Relaxed structures: Pt2PdIn4

The outermost plane of In on both faces of a (10-11) film of Pt2PdIn4 was replaced by Mg, Al or Ga. The film has 14 atoms in its cell. They relaxed, at the in-plane lattice that an earlier step gave it.

A (10-11) film of Pt2PdIn4, about 7 Å thick (on the ordered crystal's own axes), relaxed in PBEsol (our DFT code):
14
Lattice="9.8481 0 0 -0.8921 4.0957 0 0 0 19.3454" pbc="T T F"
In 3.545 0.772 6.932
In 7.374 3.751 7.044
Pt 6.252 1.362 7.502
Pd 9.027 1.966 8.135
Pt 1.893 2.557 8.164
In 4.569 3.14 8.582
In 0.957 0.208 9.237
In 7.107 1.548 10.108
In 2.602 2.712 10.763
Pt 5.279 3.295 11.181
Pd 7.993 3.886 11.211
Pt 1.812 0.395 11.843
In -0.203 2.101 12.301
In 4.519 0.984 12.413

A (10-11) film of Pt2PdIn4, about 7 Å thick (on the ordered crystal's own axes), relaxed in r2SCAN (VASP):
14
Lattice="9.8481 0 0 -0.8921 4.0957 0 0 0 19.3454" pbc="T T F"
In 3.503 0.763 6.866
In 7.343 3.744 6.891
Pt 6.237 1.358 7.462
Pd 9.044 1.97 7.982
Pt 1.878 2.554 8.179
In 4.559 3.138 8.567
In 0.88 0.192 9.285
In 7.183 1.565 10.061
In 2.613 2.714 10.779
Pt 5.294 3.298 11.167
Pd 7.976 3.882 11.364
Pt 1.827 0.398 11.883
In 4.561 0.993 12.48
In -0.171 2.108 12.454

A (10-11) film of Pt2PdIn4, about 7 Å thick (on the ordered crystal's own axes), with Mg for the outermost In, relaxed in PBEsol (our DFT code):
14
Lattice="9.8481 0 0 -0.8921 4.0957 0 0 0 18.4785" pbc="T T F"
Mg 7.297 3.734 6.673
Mg 3.445 0.75 6.813
Pt 6.241 1.359 7.131
Pd 9.023 1.965 7.587
Pt 1.816 2.541 7.847
In 4.501 3.125 8.064
In 0.808 0.176 8.857
In 7.256 1.58 9.622
In 2.671 2.727 10.414
Pt 5.356 3.312 10.632
Pd 7.997 3.887 10.891
Pt 1.822 0.397 11.348
Mg 4.619 1.006 11.665
Mg -0.126 2.118 11.806

A (10-11) film of Pt2PdIn4, about 7 Å thick (on the ordered crystal's own axes), with Mg for the outermost In, relaxed in r2SCAN (VASP):
14
Lattice="9.8481 0 0 -0.8921 4.0957 0 0 0 18.4785" pbc="T T F"
Mg 7.291 3.733 6.628
Mg 3.433 0.748 6.8
Pt 6.24 1.359 7.091
Pd 9.035 1.968 7.533
Pt 1.824 2.542 7.842
In 4.503 3.126 8.046
In 0.794 0.173 8.884
In 7.27 1.583 9.595
In 2.668 2.726 10.433
Pt 5.348 3.31 10.637
Pd 7.985 3.884 10.945
Pt 1.823 0.397 11.388
Mg 4.631 1.009 11.678
Mg -0.119 2.119 11.851

A (10-11) film of Pt2PdIn4, about 7 Å thick (on the ordered crystal's own axes), with Al for the outermost In, relaxed in PBEsol (our DFT code):
14
Lattice="9.8481 0 0 -0.8921 4.0957 0 0 0 18.4785" pbc="T T F"
Al 3.538 0.771 7.122
Al 7.212 3.716 7.068
Pt 6.268 1.365 7.213
Pd 8.957 1.951 7.566
Pt 1.908 2.561 7.734
In 4.556 3.137 8.134
In 0.836 0.182 8.666
In 7.228 1.574 9.813
In 2.616 2.715 10.344
Pt 5.264 3.292 10.744
Pd 8.063 3.901 10.913
Pt 1.796 0.391 11.265
Al 4.525 0.986 11.357
Al -0.041 2.136 11.411

A (10-11) film of Pt2PdIn4, about 7 Å thick (on the ordered crystal's own axes), with Al for the outermost In, relaxed in r2SCAN (VASP):
14
Lattice="9.8481 0 0 -0.8921 4.0957 0 0 0 18.4785" pbc="T T F"
Al 7.2 3.713 6.971
Al 3.537 0.77 7.098
Pt 6.26 1.364 7.17
Pd 8.955 1.951 7.491
Pt 1.916 2.562 7.725
In 4.565 3.139 8.127
In 0.81 0.176 8.679
In 7.254 1.58 9.8
In 2.606 2.713 10.351
Pt 5.256 3.29 10.753
Pd 8.064 3.902 10.987
Pt 1.804 0.393 11.309
Al 4.527 0.986 11.38
Al -0.028 2.139 11.507

A (10-11) film of Pt2PdIn4, about 7 Å thick (on the ordered crystal's own axes), with Ga for the outermost In, relaxed in PBEsol (our DFT code):
14
Lattice="9.8481 0 0 -0.8921 4.0957 0 0 0 18.4785" pbc="T T F"
Ga 7.244 3.723 6.955
Ga 3.548 0.773 7.112
Pt 6.285 1.369 7.201
Pd 8.966 1.953 7.556
Pt 1.88 2.555 7.756
In 4.57 3.141 8.128
In 0.814 0.177 8.694
In 7.249 1.579 9.784
In 2.601 2.712 10.35
Pt 5.291 3.298 10.723
Pd 8.054 3.899 10.923
Pt 1.779 0.388 11.278
Ga 4.516 0.984 11.366
Ga -0.072 2.129 11.523

A (10-11) film of Pt2PdIn4, about 7 Å thick (on the ordered crystal's own axes), with Ga for the outermost In, relaxed in r2SCAN (VASP):
14
Lattice="9.8481 0 0 -0.8921 4.0957 0 0 0 18.4785" pbc="T T F"
Ga 7.239 3.722 6.868
Ga 3.565 0.777 7.057
Pt 6.279 1.368 7.157
Pd 8.97 1.954 7.5
Pt 1.896 2.558 7.734
In 4.585 3.144 8.131
In 0.805 0.175 8.706
In 7.259 1.581 9.772
In 2.587 2.709 10.348
Pt 5.275 3.294 10.745
Pd 8.05 3.898 10.979
Pt 1.785 0.389 11.321
Ga 4.499 0.98 11.421
Ga -0.068 2.13 11.611
